Relaxed structures: La2Rh3Ge

One point defect at a time was put into La2Rh3Ge: La-on-Rh antisite; La vacancy; B interstitial. The perfect cell has 24 atoms. Its lattice was held, and the atoms relaxed.

A neutral La-on-Rh antisite in La2Rh3Ge (R-3m), 24-atom cell, relaxed in r2SCAN:
{"group": "C2/m", "cell": {"a": 10.389, "b": 11.452, "c": 7.731, "beta": 98.31}, "sites": [["Ge", "4h", 0, 0.2525, 0.5], ["Ge", "4i", 0.2301, 0, 0.0004], ["La", "2b", 0, 0.5, 0], ["La", "4i", 0.1106, 0, 0.3697], ["La", "4i", 0.13, 0.5, 0.4007], ["La", "8j", 0.1354, 0.2384, 0.1413], ["Rh", "2a", 0, 0, 0], ["Rh", "4f", 0.25, 0.25, 0.5], ["Rh", "8j", 0.1218, 0.3727, 0.7511], ["Rh", "8j", 0.1261, 0.1252, 0.7453]]}

A neutral La-on-Rh antisite in La2Rh3Ge (R-3m), 24-atom cell, relaxed in PBEsol:
{"group": "C2/m", "cell": {"a": 10.305, "b": 11.299, "c": 7.646, "beta": 97.83}, "sites": [["Ge", "4h", 0, 0.2523, 0.5], ["Ge", "4i", 0.2309, 0, 0.0015], ["La", "2b", 0, 0.5, 0], ["La", "4i", 0.1139, 0, 0.3723], ["La", "4i", 0.1299, 0.5, 0.3985], ["La", "8j", 0.1329, 0.239, 0.1384], ["Rh", "2a", 0, 0, 0], ["Rh", "4f", 0.25, 0.25, 0.5], ["Rh", "8j", 0.1232, 0.3728, 0.751], ["Rh", "8j", 0.126, 0.1253, 0.7459]]}

A neutral La vacancy in La2Rh3Ge (R-3m), 24-atom cell, relaxed in r2SCAN:
{"group": "R3m", "cell": {"a": 11.452, "c": 12.021}, "sites": [["Ge", "3a", 0, 0, 0.9993], ["Ge", "9b", 0.0114, 0.5057, 0.9976], ["La", "3a", 0, 0, 0.4138], ["La", "9b", 0.0058, 0.5029, 0.6302], ["La", "9b", 0.0533, 0.5266, 0.3587], ["Rh", "9b", 0.0804, 0.1607, 0.1695], ["Rh", "9b", 0.1688, 0.0844, 0.8379], ["Rh", "18c", 0.0803, 0.4101, 0.1626]]}

A neutral La vacancy in La2Rh3Ge (R-3m), 24-atom cell, relaxed in PBEsol:
{"group": "R3m", "cell": {"a": 11.299, "c": 11.966}, "sites": [["Ge", "3a", 0, 0, 0.9998], ["Ge", "9b", 0.008, 0.504, 0.9977], ["La", "3a", 0, 0, 0.4182], ["La", "9b", 0.0033, 0.5017, 0.628], ["La", "9b", 0.0425, 0.5212, 0.3608], ["Rh", "9b", 0.0808, 0.1616, 0.1693], ["Rh", "9b", 0.1678, 0.0839, 0.8361], ["Rh", "18c", 0.0798, 0.4103, 0.1627]]}

A neutral B interstitial in La2Rh3Ge (R-3m), 24-atom cell, relaxed in r2SCAN:
25
Lattice="0 -6.6116 -4.0069 -5.7258 3.3058 -4.0069 5.7258 3.3058 -4.0069" pbc="T T T"
Rh -0.041 -1.57 -10.019
Rh -1.452 0.815 -10.001
Rh 1.369 0.815 -10.001
La -2.926 -1.609 -8.463
La 2.843 -1.609 -8.463
La -0.041 3.451 -8.411
Ge -2.826 1.628 -7.982
Ge 2.743 1.628 -7.982
Ge -0.041 -2.857 -7.89
La -0.041 0.178 -7.481
Rh -1.55 -2.526 -5.963
Rh 1.467 -2.526 -5.963
Rh -2.944 -0.029 -5.996
Rh 2.861 -0.029 -5.996
Rh -4.31 2.454 -5.994
Rh -1.466 2.508 -5.978
Rh 1.383 2.508 -5.978
Rh 4.227 2.454 -5.994
B -0.041 1.847 -4.619
La -0.041 -0.652 -4.421
La -2.765 1.634 -3.594
La 2.682 1.634 -3.594
La -0.041 -3.537 -3.414
Rh -0.041 1.631 -2.263
Ge -0.041 0.033 -0.087

A neutral B interstitial in La2Rh3Ge (R-3m), 24-atom cell, relaxed in PBEsol:
25
Lattice="0 -6.5235 -3.9885 -5.6495 3.2617 -3.9885 5.6495 3.2617 -3.9885" pbc="T T T"
Rh -0.041 -1.559 -9.993
Rh 1.351 0.803 -9.959
La -2.895 -1.59 -8.443
La 2.814 -1.59 -8.443
La -0.041 3.389 -8.395
Ge -0.041 -2.789 -7.863
Ge -2.79 1.609 -7.943
Ge 2.708 1.609 -7.943
La -0.041 0.18 -7.44
Rh 4.216 -2.458 -5.971
Rh -2.899 -0.027 -5.964
Rh 2.818 -0.027 -5.964
Rh 4.173 2.426 -5.978
Rh -1.531 -2.499 -5.935
Rh 1.449 -2.499 -5.935
Rh -1.442 2.46 -5.932
Rh 1.36 2.46 -5.932
B -0.041 1.816 -4.542
La -0.041 -0.643 -4.44
La -2.752 1.615 -3.556
La 2.67 1.615 -3.556
La -0.041 -3.469 -3.387
Rh -0.041 1.606 -2.264
Rh 1.394 -0.835 -1.989
Ge -0.041 0.035 -0.085
